K3AsS4 (I-43m)

This crystal was modelled from Rb3SbS4 (I-43m) by replacing Sb by Bi, then replacing Bi by As, then replacing Rb by K.

HSE06: hybrid DFT (our DFT code), gave the structure
r2SCAN: meta-GGA DFT (our DFT code), relaxed for itself
PET-MAD-S 1.6: machine-learned potential, relaxed for itself

Computing times, on virtual CPUs of a shared AMD EPYC server
Method | k-points | One run
HSE06 (our DFT code) | 4×4×4 | 54 s on 2 CPUs
HSE06 (VASP) | 3×3×3 | not given
r2SCAN (our DFT code) | 4×4×4 | 22 s on 1 CPU
v2-sregTM (VASP) | 4×4×4 | not given
r2SCAN+D3(BJ)-ATM (our DFT code) | 4×4×4 | 17 s on 1 CPU
MN12-SX (VASP) | 3×3×3 | not given
HSE06+BSE (VASP) | 5×5×5 | not given
PET-MAD-S 1.6 | n/a | under 1 s on 1 CPU
One run is the wall time to compute the 8-atom cell from scratch, at fixed geometry with those k-points, plus any analysis of its bands, orbitals and charges, which differs between methods. Semilocal runs correct the energies, forces and stresses of HSE06 (VASP) for a coarse k-mesh, and a single run's time leaves them out. The time of a method with +BSE in its name includes its semilocal bands and screening, but not the run whose gap it borrows.

The formation energy's elemental references include the S8 molecule.

data_K3AsS4
_symmetry_space_group_name_H-M 'I-43m'
_symmetry_Int_Tables_number 217
_cell_length_a 7.731
_cell_length_b 7.731
_cell_length_c 7.731
_cell_angle_alpha 90
_cell_angle_beta 90
_cell_angle_gamma 90
loop_
_atom_site_label
_atom_site_fract_x
_atom_site_fract_y
_atom_site_fract_z
S1 0.3371 0.3371 0.3371
K1 0 0 0.5
As1 0 0 0

Property | Method and value
Band gap (eV) | HSE06 gives 3.33, r2SCAN gives 2.43
Formation energy (eV/atom) | HSE06 gives −0.957, r2SCAN gives −1.045, PET-MAD-S 1.6 gives −1.055
Volume per atom (Å³) | HSE06 gives 28.88, r2SCAN gives 28.12, PET-MAD-S 1.6 gives 28.18
Harmonic-mean electron mass (m_e) | HSE06 gives 0.759, r2SCAN gives 0.782
Harmonic-mean hole mass (m_e) | HSE06 gives 1.51, r2SCAN gives 1.52

In HSE06 the gap is direct. Local-orbital LDA in the program CP2K disagrees on the volume per atom, giving 25.30 Å³. Excitons were added by the Bethe-Salpeter equation (HSE06+BSE, in VASP), on r2SCAN bands moved rigidly to the gap of HSE06. In tests, such excitons' binding energies lay 10 to 90% above those of published calculations. The ions are held still. In a polar crystal their screening weakens the real binding, at times severalfold if it is well under 1 eV. In HSE06+BSE, the lowest direct exciton's binding energy is 1.15 eV. The binding energy counts from the smallest direct gap, and that exciton is dark or weak.

At 0 K, PBEsol in our DFT code finds almost no stiffness against one strain, though r2SCAN+D3(BJ)-ATM in our DFT code finds no imaginary vibration at the zone centre.